Relaxed structures: HfZrCu2Si4

In HfZrCu2Si4, a fraction x of the Hf atoms was replaced by Sc. Every composition used one cell of 16 atoms with 2 of these sites, and the atoms and the lattice relaxed.

ScZrCu2Si4 (P4mm), relaxed in PBE (Quantum ESPRESSO):
{"group": "P4mm", "cell": {"a": 3.732, "c": 8.986}, "sites": [["Cu", "2c", 0, 0.5, 0.9989], ["Sc", "1b", 0.5, 0.5, 0.7359], ["Si", "1a", 0, 0, 0.8323], ["Si", "1b", 0.5, 0.5, 0.1733], ["Si", "2c", 0, 0.5, 0.4993], ["Zr", "1a", 0, 0, 0.2621]]}
